Pd7Cu (Fm-3m)

Pd7Cu was derived from Pt7Cu (Fm-3m) by replacing Pt by Pd.

Method
Our DFT code relaxed the cell in r2SCAN, with our DFT code's soft PAW datasets, plane waves to 500 eV, Gaussian smearing of 0.1 eV. That geometry also served for the hybrid HSE06 (our DFT code). A copy was also relaxed with PBEsol (our DFT code).

Computing times, on virtual CPUs of a shared AMD EPYC server
Method | k-points | One run
r2SCAN (our DFT code) | 9×9×9 | 46 s on 1 CPU
PBEsol (our DFT code) | 9×9×9 | 35 s on 1 CPU
LAK (VASP) | 9×9×9 | not given
OFR2 (VASP) | 9×9×9 | not given
HSE06 (our DFT code) | 7×7×7 | 38 s on 8 CPUs
HSE12+SOC (our DFT code) | 7×7×7 | 4.4 min on 16 CPUs
PBEsol+DMFT (w2dynamics) | 14×14×14 | not given
One run is the wall time to compute the 8-atom cell from scratch, at fixed geometry with those k-points, plus any analysis of its bands, orbitals and charges, which differs between methods. DMFT's k-points and times are for primitive cells, which can have fewer atoms, and one run covers its bands and all the iterations of its loop.

The resistivity is only the part that phonons cause in a perfect, ordered crystal, by the Boltzmann equation with harmonic phonons and no thermal expansion. In tests, half of 74 compounds measured 1.1 to 2 times r2SCAN's value, or 1.2 to 2.1 times PBEsol's, in part from their defects. A quarter measured more, carbides often several times as much, and a few about a third less than was computed. HSE06 tends to make a metal's bands too wide and its moments too large, so a GGA is often nearer to measurement. The density of states is a broadened average over interpolated bands, and can be 20% or more from the value at the Fermi level itself.

Properties
Formation energy (eV/atom): r2SCAN gives −0.035, PBEsol gives −0.030
Volume per atom (Å³): r2SCAN gives 14.54, PBEsol gives 14.20
Resistivity from phonons at 300 K (mean over directions), in μΩ cm: r2SCAN gives 9.6, PBEsol gives 8.2
Bulk modulus (GPa): PBEsol gives 200
Density of states at E_F (states/eV per atom): r2SCAN gives 1.45, HSE06 gives 1.27, PBEsol gives 1.50
Shear modulus (GPa): PBEsol gives 58

It has no band gap in r2SCAN, and the states at the Fermi level are mainly Pd d. It has none in HSE06 or HSE12+SOC either. The tight-binding model GFN1-xTB disagrees on the shear modulus, giving 22 GPa. LAK in the program VASP disagrees on the volume per atom, giving 15.87 Å³. Dynamical mean-field theory (PBEsol+DMFT in w2dynamics; U = 5.1 eV and J = 0.7 eV on Pd d) describes the paramagnet at 600 K. Such results depend on U and J. The paramagnet is a Fermi liquid. It has a mass enhancement of 1.2 and no large unscreened d moment.

Stability
At 0 K, r2SCAN finds no imaginary vibration in a supercell of 64 atoms.

Structure
Cubic, Fm-3m (No. 225), with a = 7.749 Å
Cu 4b (0, 0, 1/2)
Pd 4a (0, 0, 0), 24d (0, 1/4, 1/4)